Crystal record: ScTaO4 (I41/amd)

ScTaO4 was built from ScVO4 (I41/amd) by replacing V by Ta.

Method
We optimised the atoms and lattice with plane-wave HSE06 in VASP, keeping the symmetry. We then ran LAK (VASP) on the result. For comparison we relaxed it with r2SCAN (VASP) and the machine-learned potential PET-OMAD-S.

Computing times, on virtual CPUs of a shared Intel Xeon server
Method | k-points | One run
HSE06 (VASP) | 3×3×3 | 6.2 min on 16 CPUs
r2SCAN (VASP) | 5×5×5 | 4.2 min on 1 CPU
LAK (VASP) | 5×5×5 | 8.1 min on 1 CPU
MN15-L (VASP) | 5×5×5 | 21 min on 2 CPUs
r2SCAN0 (VASP) | 3×3×3 | 10 min on 6 CPUs
HSE06+BSE (VASP) | 5×5×5 | 13 min on 16 CPUs
PET-OMAD-S | n/a | under 1 s on 1 CPU
One run is the wall time to compute the 12-atom cell from scratch, at fixed geometry with those k-points, plus any analysis of its bands, orbitals and charges, which differs between methods. Semilocal runs correct the energies, forces and stresses of HSE06 (VASP) for a coarse k-mesh, and a single run's time leaves them out. The time of a method with +BSE in its name includes its semilocal bands and screening, but not the run whose gap it borrows.

A machine-learned potential finds that this structure, once disturbed, distorts and gains at least 17 meV per atom. The HSE06 k-mesh is coarse, which can put its gap about 0.05 eV off.

Structure
Tetragonal, I41/amd (No. 141, origin choice 1), with a = 6.890 Å, c = 6.639 Å
O 16h (0.294, 0, 0.073)
Sc 4a (0, 0, 0)
Ta 4b (0, 0, 1/2)

Sc has 8 O at 2.09 to 2.57 Å; Ta has 4 O at 1.84 Å.

Stability
At 0 K, PBEsol in the program VASP finds it unstable, with imaginary vibration at the zone centre (down to 76i cm⁻¹).

Properties
Property | Method and value
Band gap (eV) | HSE06 gives 5.62, r2SCAN gives 4.42, LAK gives 4.66
Formation energy (eV/atom) | HSE06 gives −3.156, r2SCAN gives −3.287
Volume per atom (Å³) | HSE06 gives 13.13, r2SCAN gives 13.15, PET-OMAD-S gives 12.96
Harmonic-mean electron mass (m_e) | r2SCAN gives 1.078
Harmonic-mean hole mass (m_e) | r2SCAN gives 1.80
Highest TO phonon at Γ (cm⁻¹) | PET-OMAD-S gives 935

In HSE06 the gap is direct; the valence edge is mainly O p; the conduction edge is mainly Ta d and Sc d. Excitons were added by the Bethe-Salpeter equation (HSE06+BSE, in VASP), on PBEsol bands moved rigidly to the gap of HSE06. In tests, such excitons' binding energies lay up to 35% above those of published calculations. The ions are held still. In a polar crystal their screening weakens the real binding, at times severalfold if it is well under 1 eV. The equation's k-mesh and limited bands can put its refractive index 5% off, or 10% near the absorption edge. HSE06's gap is often 1 to 3 eV too narrow in a wide-gap crystal, and about 1 eV in a thin film, which puts the excitons too low by as much, and an index up to 15% too high. In HSE06+BSE, the lowest direct exciton's binding energy is 0.50 eV and the mean refractive index at 589 nm is 2.17. The binding energy counts from the smallest direct gap, and that exciton is dark or weak.